Relaxed structures: SnPbSe2

In SnPbSe2, every Se atom was replaced by S or Te. Each began in the structure of SnPbSe2, and the atoms and the lattice relaxed within its symmetry.

SnPbSe2 (P4/nmm), relaxed in LDA (GPAW):
{"group": "P4/nmm", "origin": 2, "cell": {"a": 4.204, "c": 11.942}, "sites": [["Pb", "2c", 0.25, 0.25, 0.8748], ["Se", "2c", 0.25, 0.25, 0.1291], ["Se", "2c", 0.25, 0.25, 0.6215], ["Sn", "2c", 0.25, 0.25, 0.3762]]}

SnPbSe2 (P4/nmm), relaxed in r2SCAN (VASP):
{"group": "P4/nmm", "origin": 2, "cell": {"a": 4.3, "c": 12.222}, "sites": [["Pb", "2c", 0.25, 0.25, 0.8764], ["Se", "2c", 0.25, 0.25, 0.1256], ["Se", "2c", 0.25, 0.25, 0.618], ["Sn", "2c", 0.25, 0.25, 0.3797]]}

SnPbS2 (P4/nmm), unstable to distortion according to a learned potential, relaxed in LDA (GPAW):
{"group": "P4/nmm", "origin": 2, "cell": {"a": 4.065, "c": 11.539}, "sites": [["Pb", "2c", 0.25, 0.25, 0.8743], ["S", "2c", 0.25, 0.25, 0.1294], ["S", "2c", 0.25, 0.25, 0.6206], ["Sn", "2c", 0.25, 0.25, 0.3767]]}

SnPbS2 (P4/nmm), unstable to distortion according to a learned potential, relaxed in r2SCAN (VASP):
{"group": "P4/nmm", "origin": 2, "cell": {"a": 4.162, "c": 12.14}, "sites": [["Pb", "2c", 0.25, 0.25, 0.881], ["S", "2c", 0.25, 0.25, 0.1104], ["S", "2c", 0.25, 0.25, 0.6043], ["Sn", "2c", 0.25, 0.25, 0.3868]]}

SnPbTe2 (P4/nmm), relaxed in PBEsol (VASP):
{"group": "P4/nmm", "origin": 2, "cell": {"a": 4.501, "c": 12.766}, "sites": [["Pb", "2c", 0.25, 0.25, 0.8755], ["Sn", "2c", 0.25, 0.25, 0.377], ["Te", "2c", 0.25, 0.25, 0.1289], ["Te", "2c", 0.25, 0.25, 0.6221]]}

SnPbTe2 (P4/nmm), relaxed in LDA (GPAW):
{"group": "P4/nmm", "origin": 2, "cell": {"a": 4.448, "c": 12.615}, "sites": [["Pb", "2c", 0.25, 0.25, 0.8754], ["Sn", "2c", 0.25, 0.25, 0.3767], ["Te", "2c", 0.25, 0.25, 0.1286], ["Te", "2c", 0.25, 0.25, 0.6221]]}

SnPbTe2 (P4/nmm), relaxed in r2SCAN (VASP):
{"group": "P4/nmm", "origin": 2, "cell": {"a": 4.556, "c": 12.918}, "sites": [["Pb", "2c", 0.25, 0.25, 0.8751], ["Sn", "2c", 0.25, 0.25, 0.3772], ["Te", "2c", 0.25, 0.25, 0.1286], ["Te", "2c", 0.25, 0.25, 0.6218]]}

SnPbS2 (P4/nmm), held on the lattice of SnPbSe2, relaxed in PBEsol (VASP):
{"group": "P4/nmm", "origin": 2, "cell": {"a": 4.252, "c": 12.078}, "sites": [["Pb", "2c", 0.25, 0.25, 0.8837], ["S", "2c", 0.25, 0.25, 0.1145], ["S", "2c", 0.25, 0.25, 0.6081], ["Sn", "2c", 0.25, 0.25, 0.3884]]}

SnPbS2 (P4/nmm), held on the lattice of SnPbSe2, relaxed in LDA (GPAW):
{"group": "P4/nmm", "origin": 2, "cell": {"a": 4.204, "c": 11.942}, "sites": [["Pb", "2c", 0.25, 0.25, 0.8822], ["S", "2c", 0.25, 0.25, 0.116], ["S", "2c", 0.25, 0.25, 0.6097], ["Sn", "2c", 0.25, 0.25, 0.3869]]}

SnPbS2 (P4/nmm), held on the lattice of SnPbSe2, relaxed in r2SCAN (VASP):
{"group": "P4/nmm", "origin": 2, "cell": {"a": 4.3, "c": 12.224}, "sites": [["Pb", "2c", 0.25, 0.25, 0.885], ["S", "2c", 0.25, 0.25, 0.1084], ["S", "2c", 0.25, 0.25, 0.6023], ["Sn", "2c", 0.25, 0.25, 0.3905]]}
